Relaxed structures: Nb4AsP3

One point defect at a time was put into Nb4AsP3: As-on-P antisite (site 5 of 6); Nb vacancy (site 1 of 8). The perfect cell has 32 atoms. Its lattice was held, and the atoms relaxed.

A neutral As-on-P antisite (site 5 of 6) in Nb4AsP3 (Cm), 32-atom cell, relaxed in r2SCAN:
32
Lattice="0 -6.7524 0 7.6612 -1.6881 -0.0067 1.1933 -1.6881 10.1231" pbc="T T T"
As 5.109 -5.064 0.009
P 5.115 -1.688 0.003
Nb 1.107 -5.062 1.276
Nb 1.103 -1.691 1.277
P 2.935 -6.756 1.908
Nb 5.501 -6.783 1.913
P 2.934 -3.373 1.909
Nb 5.5 -3.345 1.913
P 7.323 -8.44 2.523
P 7.299 -5.065 2.517
Nb 3.36 -5.064 3.759
Nb 3.359 -1.688 3.763
P 5.144 -6.754 4.419
Nb 7.655 -6.751 4.393
P 5.145 -3.375 4.418
Nb 7.655 -3.377 4.39
As 1.861 -6.752 5.058
As 1.86 -3.377 5.057
Nb 5.57 -8.437 6.283
Nb 5.571 -5.068 6.28
P 7.359 -6.752 6.949
P 7.356 -3.376 6.937
Nb 2.213 -5.066 7.001
Nb 2.216 -1.686 6.999
As 4.09 -6.752 7.619
As 4.086 -3.377 7.589
Nb 7.764 -8.468 8.834
Nb 7.761 -5.037 8.835
Nb 4.459 -8.472 9.542
P 1.913 -8.442 9.516
P 1.902 -5.062 9.512
Nb 4.456 -5.033 9.542

A neutral As-on-P antisite (site 5 of 6) in Nb4AsP3 (Cm), 32-atom cell, relaxed in PBEsol:
32
Lattice="0 -6.7166 0 7.5793 -1.6792 0.0233 1.22 -1.6792 10.0304" pbc="T T T"
As 5.052 -5.037 0.032
P 5.059 -1.679 0.024
Nb 1.104 -5.034 1.266
Nb 1.099 -1.682 1.267
P 2.908 -6.721 1.905
Nb 5.452 -6.748 1.913
P 2.908 -3.354 1.906
Nb 5.452 -3.326 1.913
P 7.254 -8.395 2.529
P 7.227 -5.039 2.522
Nb 3.342 -5.038 3.734
Nb 3.34 -1.679 3.739
P 5.102 -6.718 4.399
Nb 7.593 -6.715 4.378
P 5.104 -3.357 4.399
Nb 7.593 -3.36 4.376
As 1.857 -6.716 5.019
As 1.856 -3.359 5.019
Nb 5.538 -8.392 6.242
Nb 5.538 -5.041 6.239
P 7.305 -6.717 6.914
Nb 2.22 -5.04 6.94
P 7.302 -3.358 6.9
Nb 2.223 -1.677 6.938
As 4.07 -3.359 7.533
As 4.074 -6.716 7.566
Nb 7.718 -8.423 8.776
Nb 7.716 -5.01 8.777
P 1.927 -8.398 9.436
P 1.914 -5.035 9.431
Nb 4.451 -8.428 9.465
Nb 4.448 -5.005 9.466

A neutral Nb vacancy (site 1 of 8) in Nb4AsP3 (Cm), 32-atom cell, relaxed in r2SCAN:
31
Lattice="0 -6.7524 0 7.6612 -1.6881 -0.0067 1.1933 -1.6881 10.1231" pbc="T T T"
P 5.095 -1.707 -0.003
Nb 1.097 -5.061 1.295
Nb 1.087 -1.691 1.281
P 2.939 -6.759 1.882
Nb 5.493 -6.75 1.887
P 2.925 -3.367 1.9
Nb 5.483 -3.378 1.884
P 7.298 -8.44 2.505
P 7.293 -5.065 2.558
Nb 3.355 -5.064 3.734
Nb 3.354 -1.692 3.753
P 5.115 -6.759 4.39
Nb 7.62 -6.815 4.423
P 5.116 -3.374 4.389
Nb 7.622 -3.316 4.415
As 1.888 -6.737 5.093
As 1.832 -3.395 5.073
Nb 5.59 -8.444 6.272
P 7.348 -6.74 6.996
Nb 2.204 -5.063 7.041
P 7.391 -3.368 6.985
Nb 2.251 -1.696 7.034
As 4.171 -6.725 7.53
As 4.188 -3.408 7.551
Nb 7.746 -8.439 8.853
Nb 7.763 -5.063 8.86
P 1.923 -8.432 9.52
Nb 4.47 -8.439 9.508
P 1.908 -5.072 9.529
Nb 4.461 -5.064 9.551
P 6.277 -6.733 10.105

A neutral Nb vacancy (site 1 of 8) in Nb4AsP3 (Cm), 32-atom cell, relaxed in PBEsol:
31
Lattice="0 -6.7166 0 7.5793 -1.6792 0.0233 1.22 -1.6792 10.0304" pbc="T T T"
P 5.038 -1.694 0.024
Nb 1.096 -5.036 1.283
Nb 1.085 -1.681 1.269
P 2.913 -6.726 1.876
Nb 5.443 -6.713 1.893
Nb 5.434 -3.363 1.891
P 2.899 -3.346 1.901
P 7.225 -8.396 2.516
P 7.227 -5.038 2.558
Nb 3.325 -5.04 3.71
Nb 3.341 -1.679 3.737
Nb 7.56 -6.764 4.406
P 5.077 -6.701 4.395
P 5.077 -3.376 4.39
Nb 7.561 -3.315 4.398
As 1.831 -3.373 5.029
As 1.874 -6.706 5.057
Nb 5.557 -8.399 6.231
P 7.326 -3.364 6.942
P 7.274 -6.686 6.953
Nb 2.206 -5.031 6.973
Nb 2.266 -1.692 6.968
As 4.173 -6.669 7.457
As 4.193 -3.412 7.475
Nb 7.692 -8.396 8.792
Nb 7.717 -5.035 8.814
P 1.936 -8.386 9.433
Nb 4.465 -8.396 9.423
P 1.92 -5.047 9.444
Nb 4.454 -5.038 9.476
P 6.246 -6.702 10.04
